Relaxed structures: Ru2ZnSi

Films of Ru2ZnSi with (110) faces were cut to different thicknesses. Each has the bulk's composition, and bare surfaces. Indices refer to the conventional cell of the ordered crystal (P4/mmm). The in-plane lattice was held at the bulk's, and all atoms relaxed.

The (110) surface of Ru2ZnSi (P4/mmm), 4.1 Å film, relaxed in PBEsol (GPAW):
8
Lattice="6.0164 0 0 0 4.1209 0 0 0 15.0587" pbc="T T F"
Zn 3.008 2.06 6.421
Ru 1.386 0 6.546
Ru 4.631 0 6.546
Si 0 2.06 6.5
Ru 1.386 2.06 8.512
Ru 4.631 2.06 8.512
Si 0 0 8.559
Zn 3.008 0 8.638

The (110) surface of Ru2ZnSi (P4/mmm), 6.2 Å film, relaxed in PBEsol (GPAW):
12
Lattice="6.0164 0 0 0 4.1209 0 0 0 17.1174" pbc="T T F"
Zn 3.008 2.06 6.414
Si 0 2.06 6.517
Ru 1.397 0 6.568
Ru 4.619 0 6.568
Si 0 0 8.559
Zn 3.008 0 8.559
Ru 1.396 2.06 8.559
Ru 4.62 2.06 8.559
Ru 1.397 0 10.55
Ru 4.619 0 10.55
Si 0 2.06 10.6
Zn 3.008 2.06 10.704

The (110) surface of Ru2ZnSi (P4/mmm), 8.2 Å film, relaxed in PBEsol (GPAW):
16
Lattice="6.0164 0 0 0 4.1209 0 0 0 19.1761" pbc="T T F"
Zn 3.008 2.06 6.414
Si 0 2.06 6.513
Ru 1.387 0 6.554
Ru 4.63 0 6.554
Zn 3.008 0 8.544
Si 0 0 8.566
Ru 1.4 2.06 8.582
Ru 4.617 2.06 8.582
Ru 1.4 0 10.594
Ru 4.617 0 10.594
Si 0 2.06 10.61
Zn 3.008 2.06 10.632
Ru 1.387 2.06 12.622
Ru 4.63 2.06 12.622
Si 0 0 12.663
Zn 3.008 0 12.762
